Relaxed structures: PdAl2

In PdAl2, one Al atom in 32 was replaced by Ti, Mo or Ru. All runs used one cell of 48 atoms, in which the atoms and the lattice relaxed.

PdAl2 (Fm-3m), relaxed in r2SCAN+D3(BJ):
{"group": "Fm-3m", "cell": {"a": 5.873}, "sites": [["Al", "8c", 0.25, 0.25, 0.25], ["Pd", "4a", 0, 0, 0]]}

Ti substituting for Al in PdAl2 (Fm-3m), 1 in 32, relaxed in r2SCAN:
{"group": "I-43m", "cell": {"a": 11.816}, "sites": [["Al", "6b", 0, 0, 0.5], ["Al", "8c", 0.2497, 0.2497, 0.2497], ["Al", "12d", 0, 0.25, 0.5], ["Al", "12e", 0, 0, 0.2539], ["Al", "24g", 0.001, 0.2482, 0.2482], ["Pd", "8c", 0.1244, 0.1244, 0.8756], ["Pd", "24g", 0.1231, 0.374, 0.626], ["Ti", "2a", 0, 0, 0]]}

Ti substituting for Al in PdAl2 (Fm-3m), 1 in 32, relaxed in PBEsol:
{"group": "I-43m", "cell": {"a": 11.785}, "sites": [["Al", "6b", 0, 0, 0.5], ["Al", "8c", 0.2497, 0.2497, 0.2497], ["Al", "12d", 0, 0.25, 0.5], ["Al", "12e", 0, 0, 0.2532], ["Al", "24g", 0.001, 0.2484, 0.2484], ["Pd", "8c", 0.1244, 0.1244, 0.8756], ["Pd", "24g", 0.1232, 0.374, 0.626], ["Ti", "2a", 0, 0, 0]]}

Ti substituting for Al in PdAl2 (Fm-3m), 1 in 32, relaxed in r2SCAN+D3(BJ):
{"group": "I-43m", "cell": {"a": 11.757}, "sites": [["Al", "6b", 0, 0, 0.5], ["Al", "8c", 0.2497, 0.2497, 0.2497], ["Al", "12d", 0, 0.25, 0.5], ["Al", "12e", 0, 0, 0.254], ["Al", "24g", 0.0011, 0.2482, 0.2482], ["Pd", "8c", 0.1245, 0.1245, 0.8755], ["Pd", "24g", 0.1231, 0.3739, 0.6261], ["Ti", "2a", 0, 0, 0]]}

Ti substituting for Al in PdAl2 (Fm-3m), 1 in 32, relaxed in HSE06:
{"group": "I-43m", "cell": {"a": 11.815}, "sites": [["Al", "6b", 0, 0, 0.5], ["Al", "8c", 0.2498, 0.2498, 0.2498], ["Al", "12d", 0, 0.25, 0.5], ["Al", "12e", 0, 0, 0.2537], ["Al", "24g", 0.0011, 0.2478, 0.2478], ["Pd", "8c", 0.1243, 0.1243, 0.8757], ["Pd", "24g", 0.1228, 0.3738, 0.6262], ["Ti", "2a", 0, 0, 0]]}

Mo substituting for Al in PdAl2 (Fm-3m), 1 in 32, relaxed in r2SCAN:
{"group": "I-43m", "cell": {"a": 11.811}, "sites": [["Al", "6b", 0, 0, 0.5], ["Al", "8c", 0.249, 0.249, 0.249], ["Al", "12d", 0, 0.25, 0.5], ["Al", "12e", 0, 0, 0.2489], ["Al", "24g", 0.0003, 0.2497, 0.7503], ["Mo", "2a", 0, 0, 0], ["Pd", "8c", 0.1259, 0.1259, 0.8741], ["Pd", "24g", 0.1243, 0.3754, 0.6246]]}

Mo substituting for Al in PdAl2 (Fm-3m), 1 in 32, relaxed in PBEsol:
{"group": "I-43m", "cell": {"a": 11.781}, "sites": [["Al", "6b", 0, 0, 0.5], ["Al", "8c", 0.249, 0.249, 0.249], ["Al", "12d", 0, 0.25, 0.5], ["Al", "12e", 0, 0, 0.2483], ["Al", "24g", 0.0003, 0.2498, 0.7502], ["Mo", "2a", 0, 0, 0], ["Pd", "8c", 0.1259, 0.1259, 0.8741], ["Pd", "24g", 0.1244, 0.3755, 0.6245]]}

Mo substituting for Al in PdAl2 (Fm-3m), 1 in 32, relaxed in r2SCAN+D3(BJ):
{"group": "I-43m", "cell": {"a": 11.753}, "sites": [["Al", "6b", 0, 0, 0.5], ["Al", "8c", 0.2489, 0.2489, 0.2489], ["Al", "12d", 0, 0.25, 0.5], ["Al", "12e", 0, 0, 0.249], ["Al", "24g", 0.0003, 0.2497, 0.7503], ["Mo", "2a", 0, 0, 0], ["Pd", "8c", 0.126, 0.126, 0.874], ["Pd", "24g", 0.1243, 0.3754, 0.6246]]}

Mo substituting for Al in PdAl2 (Fm-3m), 1 in 32, relaxed in HSE06:
{"group": "I-43m", "cell": {"a": 11.808}, "sites": [["Al", "6b", 0, 0, 0.5], ["Al", "8c", 0.2487, 0.2487, 0.2487], ["Al", "12d", 0, 0.25, 0.5], ["Al", "12e", 0, 0, 0.2471], ["Al", "24g", 0.0005, 0.2497, 0.7503], ["Mo", "2a", 0, 0, 0], ["Pd", "8c", 0.1262, 0.1262, 0.8738], ["Pd", "24g", 0.1242, 0.3757, 0.6243]]}

Ru substituting for Al in PdAl2 (Fm-3m), 1 in 32, relaxed in r2SCAN:
{"group": "I-43m", "cell": {"a": 11.797}, "sites": [["Al", "6b", 0, 0, 0.5], ["Al", "8c", 0.2485, 0.2485, 0.2485], ["Al", "12d", 0, 0.25, 0.5], ["Al", "12e", 0, 0, 0.2419], ["Al", "24g", 0.0015, 0.2521, 0.7479], ["Pd", "8c", 0.128, 0.128, 0.872], ["Pd", "24g", 0.1231, 0.1231, 0.3735], ["Ru", "2a", 0, 0, 0]]}

Ru substituting for Al in PdAl2 (Fm-3m), 1 in 32, relaxed in PBEsol:
{"group": "I-43m", "cell": {"a": 11.765}, "sites": [["Al", "6b", 0, 0, 0.5], ["Al", "8c", 0.248, 0.248, 0.248], ["Al", "12d", 0, 0.25, 0.5], ["Al", "12e", 0, 0, 0.2404], ["Al", "24g", 0.0018, 0.2524, 0.7476], ["Pd", "8c", 0.1285, 0.1285, 0.8715], ["Pd", "24g", 0.1228, 0.1228, 0.3733], ["Ru", "2a", 0, 0, 0]]}

Ru substituting for Al in PdAl2 (Fm-3m), 1 in 32, relaxed in r2SCAN+D3(BJ):
{"group": "I-43m", "cell": {"a": 11.738}, "sites": [["Al", "6b", 0, 0, 0.5], ["Al", "8c", 0.2484, 0.2484, 0.2484], ["Al", "12d", 0, 0.25, 0.5], ["Al", "12e", 0, 0, 0.2422], ["Al", "24g", 0.0016, 0.2521, 0.7479], ["Pd", "8c", 0.128, 0.128, 0.872], ["Pd", "24g", 0.1231, 0.1231, 0.3735], ["Ru", "2a", 0, 0, 0]]}

Ru substituting for Al in PdAl2 (Fm-3m), 1 in 32, relaxed in HSE06:
{"group": "I-43m", "cell": {"a": 11.793}, "sites": [["Al", "6b", 0, 0, 0.5], ["Al", "8c", 0.2475, 0.2475, 0.2475], ["Al", "12d", 0, 0.25, 0.5], ["Al", "12e", 0, 0, 0.2379], ["Al", "24g", 0.0022, 0.2532, 0.7468], ["Pd", "8c", 0.1292, 0.1292, 0.8708], ["Pd", "24g", 0.1221, 0.1221, 0.3728], ["Ru", "2a", 0, 0, 0]]}
